Relaxed structures: Pb4Sn3S7

A uniaxial stress strained Pb4Sn3S7 along [100]. Positive strain is tensile. Indices refer to the conventional cell of the ordered crystal (Imm2). On the cubic axes of the simpler crystal in which Sn and Pb aren't told apart, [100] is of the type <110>. The atoms and the rest of the lattice relaxed, so that the only stress is the imposed one.

Pb4Sn3S7 (Imm2), relaxed in PBEsol:
{"group": "Imm2", "cell": {"a": 4.122, "b": 5.835, "c": 28.881}, "sites": [["Pb", "2a", 0, 0, 0.0001], ["Pb", "2a", 0, 0, 0.4268], ["Pb", "2a", 0, 0, 0.5718], ["Pb", "2a", 0, 0, 0.7154], ["S", "2b", 0, 0.5, 0.1437], ["S", "2b", 0, 0.5, 0.2887], ["S", "2b", 0, 0.5, 0.4272], ["S", "2b", 0, 0.5, 0.5745], ["S", "2b", 0, 0.5, 0.714], ["S", "2b", 0, 0.5, 0.8532], ["S", "2b", 0, 0.5, 0.9988], ["Sn", "2a", 0, 0, 0.144], ["Sn", "2a", 0, 0, 0.2851], ["Sn", "2a", 0, 0, 0.8567]]}

Pb4Sn3S7 (Imm2), relaxed in HSE06:
{"group": "Imm2", "cell": {"a": 4.172, "b": 5.908, "c": 29.25}, "sites": [["Pb", "2a", 0, 0, 0.4271], ["Pb", "2a", 0, 0, 0.572], ["Pb", "2a", 0, 0, 0.7151], ["Pb", "2a", 0, 0, 0.9998], ["S", "2b", 0, 0.5, 0.1437], ["S", "2b", 0, 0.5, 0.2885], ["S", "2b", 0, 0.5, 0.4273], ["S", "2b", 0, 0.5, 0.574], ["S", "2b", 0, 0.5, 0.7141], ["S", "2b", 0, 0.5, 0.8536], ["S", "2b", 0, 0.5, 0.999], ["Sn", "2a", 0, 0, 0.1439], ["Sn", "2a", 0, 0, 0.2855], ["Sn", "2a", 0, 0, 0.8562]]}

Pb4Sn3S7 (Imm2), relaxed in HSE12:
{"group": "Imm2", "cell": {"a": 4.169, "b": 5.903, "c": 29.241}, "sites": [["Pb", "2a", 0, 0, 0.4271], ["Pb", "2a", 0, 0, 0.572], ["Pb", "2a", 0, 0, 0.715], ["Pb", "2a", 0, 0, 0.9998], ["S", "2b", 0, 0.5, 0.1437], ["S", "2b", 0, 0.5, 0.2885], ["S", "2b", 0, 0.5, 0.4275], ["S", "2b", 0, 0.5, 0.574], ["S", "2b", 0, 0.5, 0.7141], ["S", "2b", 0, 0.5, 0.8537], ["S", "2b", 0, 0.5, 0.999], ["Sn", "2a", 0, 0, 0.1439], ["Sn", "2a", 0, 0, 0.2856], ["Sn", "2a", 0, 0, 0.8561]]}

Pb4Sn3S7 (Imm2), -1.5% uniaxial strain along [100], relaxed in r2SCAN:
{"group": "Imm2", "cell": {"a": 4.113, "b": 5.914, "c": 29.511}, "sites": [["Pb", "2a", 0, 0, 0.427], ["Pb", "2a", 0, 0, 0.572], ["Pb", "2a", 0, 0, 0.7151], ["Pb", "2a", 0, 0, 0.9999], ["S", "2b", 0, 0.5, 0.1438], ["S", "2b", 0, 0.5, 0.2887], ["S", "2b", 0, 0.5, 0.4273], ["S", "2b", 0, 0.5, 0.5743], ["S", "2b", 0, 0.5, 0.714], ["S", "2b", 0, 0.5, 0.8533], ["S", "2b", 0, 0.5, 0.9989], ["Sn", "2a", 0, 0, 0.144], ["Sn", "2a", 0, 0, 0.2855], ["Sn", "2a", 0, 0, 0.8562]]}

Pb4Sn3S7 (Imm2), -1.5% uniaxial strain along [100], relaxed in PBEsol:
{"group": "Imm2", "cell": {"a": 4.06, "b": 5.838, "c": 29.15}, "sites": [["Pb", "2a", 0, 0, 0.0001], ["Pb", "2a", 0, 0, 0.4268], ["Pb", "2a", 0, 0, 0.5718], ["Pb", "2a", 0, 0, 0.7154], ["S", "2b", 0, 0.5, 0.1437], ["S", "2b", 0, 0.5, 0.2887], ["S", "2b", 0, 0.5, 0.4272], ["S", "2b", 0, 0.5, 0.5746], ["S", "2b", 0, 0.5, 0.7141], ["S", "2b", 0, 0.5, 0.8532], ["S", "2b", 0, 0.5, 0.9988], ["Sn", "2a", 0, 0, 0.144], ["Sn", "2a", 0, 0, 0.2851], ["Sn", "2a", 0, 0, 0.8566]]}

Pb4Sn3S7 (Imm2), -1.5% uniaxial strain along [100], relaxed in HSE06:
{"group": "Imm2", "cell": {"a": 4.098, "b": 5.917, "c": 29.525}, "sites": [["Pb", "2a", 0, 0, 0.4272], ["Pb", "2a", 0, 0, 0.572], ["Pb", "2a", 0, 0, 0.7149], ["Pb", "2a", 0, 0, 0.9996], ["S", "2b", 0, 0.5, 0.1438], ["S", "2b", 0, 0.5, 0.2885], ["S", "2b", 0, 0.5, 0.4274], ["S", "2b", 0, 0.5, 0.5741], ["S", "2b", 0, 0.5, 0.7142], ["S", "2b", 0, 0.5, 0.8538], ["S", "2b", 0, 0.5, 0.9992], ["Sn", "2a", 0, 0, 0.1438], ["Sn", "2a", 0, 0, 0.2856], ["Sn", "2a", 0, 0, 0.8559]]}

Pb4Sn3S7 (Imm2), -1.5% uniaxial strain along [100], relaxed in HSE12:
{"group": "Imm2", "cell": {"a": 4.086, "b": 5.913, "c": 29.547}, "sites": [["Pb", "2a", 0, 0, 0.4273], ["Pb", "2a", 0, 0, 0.572], ["Pb", "2a", 0, 0, 0.7148], ["Pb", "2a", 0, 0, 0.9996], ["S", "2b", 0, 0.5, 0.1438], ["S", "2b", 0, 0.5, 0.2886], ["S", "2b", 0, 0.5, 0.4275], ["S", "2b", 0, 0.5, 0.5741], ["S", "2b", 0, 0.5, 0.7141], ["S", "2b", 0, 0.5, 0.8537], ["S", "2b", 0, 0.5, 0.9991], ["Sn", "2a", 0, 0, 0.1438], ["Sn", "2a", 0, 0, 0.2857], ["Sn", "2a", 0, 0, 0.8559]]}

Pb4Sn3S7 (Imm2), -3% uniaxial strain along [100], relaxed in r2SCAN:
{"group": "Imm2", "cell": {"a": 4.05, "b": 5.915, "c": 29.774}, "sites": [["Pb", "2a", 0, 0, 0.4271], ["Pb", "2a", 0, 0, 0.572], ["Pb", "2a", 0, 0, 0.7151], ["Pb", "2a", 0, 0, 0.9999], ["S", "2b", 0, 0.5, 0.1438], ["S", "2b", 0, 0.5, 0.2888], ["S", "2b", 0, 0.5, 0.4273], ["S", "2b", 0, 0.5, 0.5744], ["S", "2b", 0, 0.5, 0.714], ["S", "2b", 0, 0.5, 0.8532], ["S", "2b", 0, 0.5, 0.9988], ["Sn", "2a", 0, 0, 0.144], ["Sn", "2a", 0, 0, 0.2855], ["Sn", "2a", 0, 0, 0.8562]]}

Pb4Sn3S7 (Imm2), -3% uniaxial strain along [100], relaxed in PBEsol:
{"group": "Imm2", "cell": {"a": 3.998, "b": 5.841, "c": 29.451}, "sites": [["Pb", "2a", 0, 0, 0.0001], ["Pb", "2a", 0, 0, 0.4268], ["Pb", "2a", 0, 0, 0.5719], ["Pb", "2a", 0, 0, 0.7154], ["S", "2b", 0, 0.5, 0.1438], ["S", "2b", 0, 0.5, 0.2887], ["S", "2b", 0, 0.5, 0.4271], ["S", "2b", 0, 0.5, 0.5745], ["S", "2b", 0, 0.5, 0.7141], ["S", "2b", 0, 0.5, 0.8532], ["S", "2b", 0, 0.5, 0.9988], ["Sn", "2a", 0, 0, 0.144], ["Sn", "2a", 0, 0, 0.2851], ["Sn", "2a", 0, 0, 0.8566]]}

Pb4Sn3S7 (Imm2), -3% uniaxial strain along [100], relaxed in HSE06:
{"group": "Imm2", "cell": {"a": 4.036, "b": 5.912, "c": 29.799}, "sites": [["Pb", "2a", 0, 0, 0.4272], ["Pb", "2a", 0, 0, 0.572], ["Pb", "2a", 0, 0, 0.7149], ["Pb", "2a", 0, 0, 0.9998], ["S", "2b", 0, 0.5, 0.1438], ["S", "2b", 0, 0.5, 0.2887], ["S", "2b", 0, 0.5, 0.4275], ["S", "2b", 0, 0.5, 0.5742], ["S", "2b", 0, 0.5, 0.714], ["S", "2b", 0, 0.5, 0.8534], ["S", "2b", 0, 0.5, 0.9989], ["Sn", "2a", 0, 0, 0.1439], ["Sn", "2a", 0, 0, 0.2856], ["Sn", "2a", 0, 0, 0.8561]]}

Pb4Sn3S7 (Imm2), -3% uniaxial strain along [100], relaxed in HSE12:
{"group": "Imm2", "cell": {"a": 4.024, "b": 5.908, "c": 29.824}, "sites": [["Pb", "2a", 0, 0, 0.4273], ["Pb", "2a", 0, 0, 0.572], ["Pb", "2a", 0, 0, 0.7148], ["Pb", "2a", 0, 0, 0.9997], ["S", "2b", 0, 0.5, 0.1438], ["S", "2b", 0, 0.5, 0.2888], ["S", "2b", 0, 0.5, 0.4277], ["S", "2b", 0, 0.5, 0.5742], ["S", "2b", 0, 0.5, 0.7139], ["S", "2b", 0, 0.5, 0.8533], ["S", "2b", 0, 0.5, 0.9989], ["Sn", "2a", 0, 0, 0.1439], ["Sn", "2a", 0, 0, 0.2857], ["Sn", "2a", 0, 0, 0.8559]]}

Pb4Sn3S7 (Imm2), -4.5% uniaxial strain along [100], relaxed in r2SCAN:
{"group": "Imm2", "cell": {"a": 3.987, "b": 5.914, "c": 30.05}, "sites": [["Pb", "2a", 0, 0, 0.4271], ["Pb", "2a", 0, 0, 0.572], ["Pb", "2a", 0, 0, 0.7151], ["Pb", "2a", 0, 0, 0.9999], ["S", "2b", 0, 0.5, 0.1438], ["S", "2b", 0, 0.5, 0.2889], ["S", "2b", 0, 0.5, 0.4274], ["S", "2b", 0, 0.5, 0.5745], ["S", "2b", 0, 0.5, 0.7139], ["S", "2b", 0, 0.5, 0.853], ["S", "2b", 0, 0.5, 0.9987], ["Sn", "2a", 0, 0, 0.144], ["Sn", "2a", 0, 0, 0.2855], ["Sn", "2a", 0, 0, 0.8562]]}

Pb4Sn3S7 (Imm2), -4.5% uniaxial strain along [100], relaxed in PBEsol:
{"group": "Imm2", "cell": {"a": 3.936, "b": 5.84, "c": 29.745}, "sites": [["Pb", "2a", 0, 0, 0.0001], ["Pb", "2a", 0, 0, 0.4268], ["Pb", "2a", 0, 0, 0.5719], ["Pb", "2a", 0, 0, 0.7154], ["S", "2b", 0, 0.5, 0.1438], ["S", "2b", 0, 0.5, 0.2888], ["S", "2b", 0, 0.5, 0.4271], ["S", "2b", 0, 0.5, 0.5746], ["S", "2b", 0, 0.5, 0.714], ["S", "2b", 0, 0.5, 0.8531], ["S", "2b", 0, 0.5, 0.9988], ["Sn", "2a", 0, 0, 0.144], ["Sn", "2a", 0, 0, 0.2852], ["Sn", "2a", 0, 0, 0.8566]]}

Pb4Sn3S7 (Imm2), -4.5% uniaxial strain along [100], relaxed in HSE06:
{"group": "Imm2", "cell": {"a": 3.973, "b": 5.919, "c": 30.039}, "sites": [["Pb", "2a", 0, 0, 0.4274], ["Pb", "2a", 0, 0, 0.5721], ["Pb", "2a", 0, 0, 0.7149], ["Pb", "2a", 0, 0, 0.9996], ["S", "2b", 0, 0.5, 0.1438], ["S", "2b", 0, 0.5, 0.2884], ["S", "2b", 0, 0.5, 0.4271], ["S", "2b", 0, 0.5, 0.574], ["S", "2b", 0, 0.5, 0.7141], ["S", "2b", 0, 0.5, 0.8537], ["S", "2b", 0, 0.5, 0.9991], ["Sn", "2a", 0, 0, 0.1439], ["Sn", "2a", 0, 0, 0.2859], ["Sn", "2a", 0, 0, 0.8559]]}

Pb4Sn3S7 (Imm2), -4.5% uniaxial strain along [100], relaxed in HSE12:
{"group": "Imm2", "cell": {"a": 3.962, "b": 5.914, "c": 30.065}, "sites": [["Pb", "2a", 0, 0, 0.4275], ["Pb", "2a", 0, 0, 0.5721], ["Pb", "2a", 0, 0, 0.7148], ["Pb", "2a", 0, 0, 0.9996], ["S", "2b", 0, 0.5, 0.1438], ["S", "2b", 0, 0.5, 0.2885], ["S", "2b", 0, 0.5, 0.4273], ["S", "2b", 0, 0.5, 0.574], ["S", "2b", 0, 0.5, 0.714], ["S", "2b", 0, 0.5, 0.8536], ["S", "2b", 0, 0.5, 0.9991], ["Sn", "2a", 0, 0, 0.1439], ["Sn", "2a", 0, 0, 0.286], ["Sn", "2a", 0, 0, 0.8558]]}

Pb4Sn3S7 (Imm2), -4.5% uniaxial strain along [100], other dimensions held, relaxed in r2SCAN:
{"group": "Imm2", "cell": {"a": 3.987, "b": 5.911, "c": 29.253}, "sites": [["Pb", "2a", 0, 0, 0.0001], ["Pb", "2a", 0, 0, 0.4268], ["Pb", "2a", 0, 0, 0.5719], ["Pb", "2a", 0, 0, 0.7154], ["S", "2b", 0, 0.5, 0.1438], ["S", "2b", 0, 0.5, 0.2888], ["S", "2b", 0, 0.5, 0.4272], ["S", "2b", 0, 0.5, 0.5745], ["S", "2b", 0, 0.5, 0.714], ["S", "2b", 0, 0.5, 0.853], ["S", "2b", 0, 0.5, 0.9987], ["Sn", "2a", 0, 0, 0.144], ["Sn", "2a", 0, 0, 0.2852], ["Sn", "2a", 0, 0, 0.8566]]}

Pb4Sn3S7 (Imm2), -4.5% uniaxial strain along [100], other dimensions held, relaxed in PBEsol:
{"group": "Imm2", "cell": {"a": 3.936, "b": 5.835, "c": 28.881}, "sites": [["Pb", "2a", 0, 0, 0.0002], ["Pb", "2a", 0, 0, 0.4266], ["Pb", "2a", 0, 0, 0.5717], ["Pb", "2a", 0, 0, 0.7155], ["S", "2b", 0, 0.5, 0.1438], ["S", "2b", 0, 0.5, 0.2888], ["S", "2b", 0, 0.5, 0.4271], ["S", "2b", 0, 0.5, 0.5746], ["S", "2b", 0, 0.5, 0.7141], ["S", "2b", 0, 0.5, 0.853], ["S", "2b", 0, 0.5, 0.9987], ["Sn", "2a", 0, 0, 0.144], ["Sn", "2a", 0, 0, 0.2849], ["Sn", "2a", 0, 0, 0.8569]]}

Pb4Sn3S7 (Imm2), -4.5% uniaxial strain along [100], other dimensions held, relaxed in HSE06:
{"group": "Imm2", "cell": {"a": 3.973, "b": 5.907, "c": 29.551}, "sites": [["Pb", "2a", 0, 0, 0.4271], ["Pb", "2a", 0, 0, 0.572], ["Pb", "2a", 0, 0, 0.7152], ["Pb", "2a", 0, 0, 0.9999], ["S", "2b", 0, 0.5, 0.1437], ["S", "2b", 0, 0.5, 0.2884], ["S", "2b", 0, 0.5, 0.427], ["S", "2b", 0, 0.5, 0.5741], ["S", "2b", 0, 0.5, 0.7142], ["S", "2b", 0, 0.5, 0.8536], ["S", "2b", 0, 0.5, 0.9991], ["Sn", "2a", 0, 0, 0.1439], ["Sn", "2a", 0, 0, 0.2855], ["Sn", "2a", 0, 0, 0.8563]]}

Pb4Sn3S7 (Imm2), -4.5% uniaxial strain along [100], other dimensions held, relaxed in HSE12:
{"group": "Imm2", "cell": {"a": 3.962, "b": 5.906, "c": 29.729}, "sites": [["Pb", "2a", 0, 0, 0.4272], ["Pb", "2a", 0, 0, 0.5721], ["Pb", "2a", 0, 0, 0.7151], ["Pb", "2a", 0, 0, 0.9998], ["S", "2b", 0, 0.5, 0.1437], ["S", "2b", 0, 0.5, 0.2882], ["S", "2b", 0, 0.5, 0.427], ["S", "2b", 0, 0.5, 0.5739], ["S", "2b", 0, 0.5, 0.7142], ["S", "2b", 0, 0.5, 0.8538], ["S", "2b", 0, 0.5, 0.9992], ["Sn", "2a", 0, 0, 0.1439], ["Sn", "2a", 0, 0, 0.2857], ["Sn", "2a", 0, 0, 0.8562]]}
